Relaxed structures: VNiSi

Films of VNiSi with (110) faces were cut to different thicknesses. Each has the bulk's composition, and bare surfaces. Indices refer to the conventional cell of the ordered crystal (F-43m). The in-plane lattice was held at the bulk's, and all atoms relaxed.

VNiSi (F-43m), spin-polarized, relaxed in PBE (VASP):
{"group": "F-43m", "cell": {"a": 5.481}, "sites": [["Ni", "4a", 0, 0, 0], ["Si", "4c", 0.25, 0.25, 0.25], ["V", "4d", 0.25, 0.25, 0.75]]}

The (110) surface of VNiSi (F-43m), 3.9 Å film, spin-polarized, relaxed in PBE (VASP):
6
Lattice="5.4814 0 0 0 3.876 0 0 0 14.938" pbc="T T F"
Si 4.155 0 6.492
Ni 2.731 1.938 6.491
V 1.336 0 6.669
V 4.077 1.938 8.269
Ni 5.472 0 8.447
Si 1.414 1.938 8.446

The (110) surface of VNiSi (F-43m), 5.8 Å film, spin-polarized, relaxed in PBE (VASP):
9
Lattice="5.4814 0 0 0 3.876 0 0 0 16.876" pbc="T T F"
Si 4.127 0 6.46
V 1.343 0 6.56
Ni 2.731 1.938 6.591
Ni 0.023 0 8.438
Si 1.377 1.938 8.438
V 4.124 1.938 8.438
V 1.343 0 10.316
Ni 2.731 1.938 10.285
Si 4.127 0 10.416

The (110) surface of VNiSi (F-43m), 7.8 Å film, spin-polarized, relaxed in PBE (VASP):
12
Lattice="5.4814 0 0 0 3.876 0 0 0 18.814" pbc="T T F"
Si 4.159 0 6.432
V 1.323 0 6.557
Ni 2.721 1.938 6.598
Si 1.365 1.938 8.425
V 4.128 1.938 8.403
Ni 0.007 0 8.481
Ni 2.748 1.938 10.333
V 1.387 0 10.41
Si 4.105 0 10.389
Ni 5.462 0 12.216
V 4.064 1.938 12.257
Si 1.419 1.938 12.382
